Relaxed structures: MgLa2Pt3Sn4

In MgLa2Pt3Sn4, one Sn atom in 12 (site 3 of 3) was replaced by Zn, Ga or Bi. All runs used one cell of 30 atoms, in which the atoms and the lattice relaxed.

MgLa2Pt3Sn4 (C222), relaxed in r2SCAN:
{"group": "C222", "cell": {"a": 6.359, "b": 6.364, "c": 11.475}, "sites": [["La", "4k", 0.25, 0.25, 0.7463], ["Mg", "2a", 0, 0, 0], ["Pt", "2b", 0, 0.5, 0], ["Pt", "4k", 0.25, 0.25, 0.3714], ["Sn", "2c", 0, 0.5, 0.5], ["Sn", "2d", 0, 0, 0.5], ["Sn", "4k", 0.25, 0.25, 0.1419]]}

MgLa2Pt3Sn4 (C222), relaxed in PBEsol:
{"group": "C222", "cell": {"a": 6.296, "b": 6.304, "c": 11.435}, "sites": [["La", "4k", 0.25, 0.25, 0.7453], ["Mg", "2a", 0, 0, 0], ["Pt", "2b", 0, 0.5, 0], ["Pt", "4k", 0.25, 0.25, 0.3699], ["Sn", "2c", 0, 0.5, 0.5], ["Sn", "2d", 0, 0, 0.5], ["Sn", "4k", 0.25, 0.25, 0.1421]]}

MgLa2Pt3Sn4 (C222), relaxed in HSE03:
{"group": "C222", "cell": {"a": 6.346, "b": 6.353, "c": 11.47}, "sites": [["La", "4k", 0.25, 0.25, 0.7463], ["Mg", "2a", 0, 0, 0], ["Pt", "2b", 0, 0.5, 0], ["Pt", "4k", 0.25, 0.25, 0.3717], ["Sn", "2c", 0, 0.5, 0.5], ["Sn", "2d", 0, 0, 0.5], ["Sn", "4k", 0.25, 0.25, 0.1425]]}

Zn substituting for Sn (site 3 of 3) in MgLa2Pt3Sn4 (C222), 1 in 12, relaxed in r2SCAN:
30
Lattice="4.5329 -4.5153 0 9.0581 4.5075 0 0 0 11.25" pbc="T T T"
Pt 6.797 -2.26 0.05
Sn 11.326 -0.007 1.533
Sn 2.247 -0.021 1.577
Sn 6.814 0.015 1.577
La 4.553 -2.268 2.809
La 9.04 -2.252 2.809
La 9.059 2.251 2.921
Pt 2.265 0.007 4.209
Pt 6.796 -0.012 4.209
Pt 11.326 -0.007 4.185
Sn 4.531 -4.489 5.645
Sn 2.29 -2.259 5.638
Sn 4.53 -0.003 5.637
Sn 9.062 -0.032 5.645
Sn 6.771 2.254 5.638
Sn 6.797 -2.26 5.669
Pt 9.059 2.251 7.015
Pt 4.536 -2.24 7.119
Pt 4.525 2.235 7.119
La 2.294 -0.024 8.438
La 6.766 0.019 8.438
La 11.326 -0.007 8.407
Zn 9.059 2.251 9.467
Sn 4.509 -2.387 9.769
Sn 9.085 -2.134 9.769
Mg 4.53 -0.003 11.237
Mg 9.057 0.364 11.201
Pt 6.964 2.223 11.159
Pt 11.155 2.28 11.159
Mg 9.062 4.139 11.201

Zn substituting for Sn (site 3 of 3) in MgLa2Pt3Sn4 (C222), 1 in 12, relaxed in PBEsol:
30
Lattice="4.4869 -4.4689 0 8.9674 4.4625 0 0 0 11.2237" pbc="T T T"
Pt 6.728 -2.237 0.046
Sn 11.212 -0.005 1.532
Sn 2.224 -0.02 1.576
Sn 6.745 0.015 1.576
La 4.507 -2.24 2.822
La 8.95 -2.233 2.822
La 8.968 2.229 2.917
Pt 2.242 0.007 4.181
Pt 6.727 -0.011 4.181
Pt 11.212 -0.005 4.154
Sn 4.484 -4.446 5.63
Sn 2.262 -2.236 5.624
Sn 4.485 -0.002 5.625
Sn 8.972 -0.027 5.63
Sn 6.708 2.232 5.624
Sn 6.728 -2.237 5.657
Pt 8.968 2.229 7.029
Pt 4.487 -2.219 7.118
Pt 4.482 2.215 7.118
La 2.27 -0.029 8.403
La 6.7 0.025 8.403
La 11.212 -0.005 8.37
Zn 8.968 2.229 9.464
Sn 4.467 -2.36 9.739
Sn 8.99 -2.113 9.739
Pt 6.872 2.205 11.139
Pt 11.065 2.254 11.139
Mg 4.485 -0.002 11.207
Mg 8.966 0.34 11.171
Mg 8.971 4.118 11.171

Ga substituting for Sn (site 3 of 3) in MgLa2Pt3Sn4 (C222), 1 in 12, relaxed in r2SCAN:
30
Lattice="4.5073 -4.4993 0 9.0123 4.497 0 0 0 11.3344" pbc="T T T"
Pt 6.76 -2.25 0.048
Sn 11.266 -0.002 1.542
Sn 2.25 -0.024 1.596
Sn 6.763 0.022 1.596
La 4.525 -2.264 2.85
La 8.995 -2.237 2.85
La 9.013 2.248 2.921
Pt 2.251 0.003 4.229
Pt 6.762 -0.004 4.229
Pt 11.266 -0.002 4.194
Sn 4.502 -4.492 5.686
Sn 2.262 -2.255 5.682
Sn 6.76 -2.25 5.7
Sn 4.507 -0.001 5.683
Sn 9.019 -0.009 5.686
Sn 6.751 2.253 5.682
Pt 9.013 2.248 7.141
Pt 4.508 -2.243 7.164
Pt 4.505 2.241 7.164
La 2.264 -0.023 8.497
La 6.749 0.022 8.497
La 11.266 -0.002 8.495
Ga 9.013 2.248 9.584
Sn 4.487 -2.34 9.812
Sn 9.033 -2.161 9.812
Pt 6.948 2.227 11.22
Pt 11.078 2.268 11.22
Mg 4.507 -0.001 11.321
Mg 8.994 0.268 11.292
Mg 9.031 4.228 11.292

Ga substituting for Sn (site 3 of 3) in MgLa2Pt3Sn4 (C222), 1 in 12, relaxed in PBEsol:
30
Lattice="4.4618 -4.45 0 8.9247 4.451 0 0 0 11.3134" pbc="T T T"
Pt 6.693 -2.225 0.046
Sn 11.155 0.001 1.542
Sn 2.228 -0.026 1.593
Sn 6.696 0.027 1.593
La 4.483 -2.236 2.864
La 8.903 -2.213 2.864
La 8.925 2.226 2.919
Pt 2.229 0.003 4.2
Pt 6.695 -0.002 4.2
Pt 11.155 0.001 4.164
Sn 4.455 -4.445 5.673
Sn 2.236 -2.231 5.672
Sn 6.693 -2.225 5.692
Sn 4.462 0 5.67
Sn 8.931 -0.004 5.673
Sn 6.688 2.232 5.672
Pt 4.461 -2.218 7.169
Pt 4.463 2.219 7.169
Pt 8.925 2.226 7.155
La 2.24 -0.027 8.468
La 6.684 0.028 8.468
La 11.155 0.001 8.466
Ga 8.925 2.226 9.581
Sn 4.446 -2.311 9.787
Sn 8.94 -2.139 9.787
Pt 6.86 2.21 11.203
Pt 10.989 2.242 11.203
Mg 4.462 0 11.299
Mg 8.907 0.247 11.27
Mg 8.942 4.205 11.27

Bi substituting for Sn (site 3 of 3) in MgLa2Pt3Sn4 (C222), 1 in 12, relaxed in r2SCAN:
30
Lattice="4.5293 -4.5181 0 9.0394 4.499 0 0 0 11.4793" pbc="T T T"
Mg 4.516 -4.329 0.028
Mg 9.059 -0.202 0.028
Mg 4.523 -0.006 0.013
Pt 2.507 -2.265 0.103
Pt 6.539 2.252 0.103
Sn 2.248 0.023 1.634
Sn 6.798 -0.036 1.634
Sn 11.307 -0.016 1.663
La 4.502 -2.249 2.918
La 4.543 2.236 2.918
La 9.043 2.243 2.89
Pt 2.261 -0.012 4.267
Pt 6.785 0 4.267
Pt 11.307 -0.016 4.288
Sn 6.788 -2.265 5.713
Sn 4.523 -0.006 5.722
Sn 9.043 -0.004 5.727
Sn 6.792 2.247 5.736
Sn 11.294 2.24 5.736
Sn 9.042 4.49 5.727
Pt 4.525 -2.268 7.166
Pt 9.05 -2.262 7.166
Pt 9.043 2.243 7.214
La 2.251 -0.013 8.527
La 6.794 0 8.527
La 11.307 -0.016 8.535
Sn 4.569 -2.201 9.78
Sn 4.477 2.188 9.78
Bi 9.043 2.243 9.979
Pt 6.788 -2.265 11.441

Bi substituting for Sn (site 3 of 3) in MgLa2Pt3Sn4 (C222), 1 in 12, relaxed in PBEsol:
30
Lattice="4.4796 -4.4704 0 8.9473 4.4584 0 0 0 11.4449" pbc="T T T"
Mg 4.47 -4.301 0.027
Mg 8.961 -0.178 0.027
Mg 4.476 -0.004 0.016
Pt 2.432 -2.236 0.086
Pt 6.519 2.228 0.086
Sn 2.227 0.023 1.632
Sn 6.724 -0.031 1.632
Sn 11.189 -0.01 1.655
La 4.456 -2.226 2.919
La 4.496 2.218 2.919
La 8.949 2.225 2.894
Pt 2.237 -0.01 4.237
Pt 6.714 0.002 4.237
Pt 11.189 -0.01 4.254
Sn 6.715 -2.239 5.698
Sn 4.476 -0.004 5.706
Sn 8.949 0 5.711
Sn 6.72 2.227 5.72
Sn 11.179 2.223 5.72
Sn 8.95 4.451 5.711
Pt 4.478 -2.243 7.167
Pt 8.953 -2.236 7.167
Pt 8.949 2.225 7.208
La 2.228 -0.005 8.497
La 6.723 -0.003 8.497
La 11.189 -0.01 8.507
Sn 4.509 -2.178 9.757
Sn 4.442 2.17 9.757
Bi 8.949 2.225 9.931
Pt 6.715 -2.239 11.41

Bi substituting for Sn (site 3 of 3) in MgLa2Pt3Sn4 (C222), 1 in 12, relaxed in HSE03:
30
Lattice="4.5169 -4.5054 0 9.0175 4.489 0 0 0 11.4792" pbc="T T T"
Mg 4.503 -4.337 0.028
Mg 9.037 -0.179 0.028
Mg 4.511 -0.005 0.012
Pt 2.466 -2.261 0.085
Pt 6.557 2.25 0.085
Sn 2.246 0.018 1.64
Sn 6.777 -0.029 1.64
Sn 11.279 -0.014 1.669
La 4.496 -2.245 2.919
La 4.527 2.234 2.919
La 9.02 2.239 2.894
Pt 2.255 -0.01 4.27
Pt 6.768 -0.001 4.27
Pt 11.279 -0.014 4.29
Sn 6.77 -2.258 5.718
Sn 4.511 -0.005 5.723
Sn 9.02 -0.004 5.728
Sn 6.772 2.241 5.736
Sn 11.268 2.237 5.736
Sn 9.02 4.482 5.728
Pt 4.514 -2.26 7.17
Pt 9.026 -2.256 7.17
Pt 9.02 2.239 7.207
La 2.249 -0.011 8.531
La 6.774 0 8.531
La 11.279 -0.014 8.537
Sn 4.553 -2.202 9.782
Sn 4.47 2.191 9.782
Bi 9.02 2.239 9.956
Pt 6.77 -2.258 11.448
